Y8CoIn3 (P63mc)

The starting structure is Materials Project mp-1192970.

Method
VASP relaxed the atoms and the lattice in PBE, with PBE PAW potentials (Co, Y_sv, In_d), a 520 eV cutoff, Gaussian smearing of 0.1 eV and 3×3×4 k-points along the computed cell's own vectors. The spins are collinear and spin–orbit coupling is left out, so no moment has an orbital part. An atom's moment is the part within a sphere round it, so the atoms' moments needn't add up to the cell's.

Computing times, on virtual CPUs of a shared server
Method | k-points | Work | Runs | Total CPU time
PBE (VASP) | 3×3×4 | 1 cell of 24 atoms, relaxed | 3 | 4.8 h
A total includes any relaxation, mostly from another method's geometry, and further runs for band edges, spin states, other properties or references, whose cells and meshes can differ.

The PBE formation energy is against the pure elements, each relaxed by the same method, and has no fitted corrections. In a test on known compounds, such values lay typically 0.05 eV per atom from measured enthalpies, and over 0.18 in one case of ten. It doesn't show whether the crystal is stable against other compounds.

Structure
The crystal is hexagonal, P63mc (No. 186), with a = 10.392 Å, c = 7.054 Å. These and the sites are of the conventional cell, and the computed one has 24 atoms.

Element | Site | Position | Spin moment in PBE (μB)
Co | 2b | 2/3, 1/3, 0.2062 | 0.00
Y | 6c | 0.0717, 0.5358, 0.4819 | 0.00
Y | 6c | 0.3556, 0.1778, 0.2757 | 0.00
Y | 2b | 1/3, 2/3, 0.0907 | 0.00
Y | 2a | 0, 0, 0.4968 | 0.00
In | 6c | 0.1630, 0.3260, 0.2353 | 0.00

Results
Property | Method and value
Net spin moment of the 24-atom cell | PBE gives 0.00 μB
Formation energy | PBE gives −0.381 eV/atom
Volume | PBE gives 27.49 Å³ per atom

In PBE the state given has no atom with a moment of 0.1 μB or more, and no gap or one of under 0.1 eV. Its spins started with sizes of 2.5 μB on Co. The crystal was first relaxed from a start with parallel spins, and one other pattern of signs was then tried at that geometry. That ended with much the same moments as the first. An order that wasn't tried may lie lower. The relaxation kept the symmetry of the atoms and their starting spins. Any distortions of under 0.02 Å were then averaged out.

Experiment
The measured lattice constant a is 10.3678 Å (Dzevenko et al., 2013; one of 2 reports), while PBE gives 10.392 Å. The measured lattice constant c is 7.0069 Å (Dzevenko et al., 2013; one of 2 reports), while PBE gives 7.054 Å.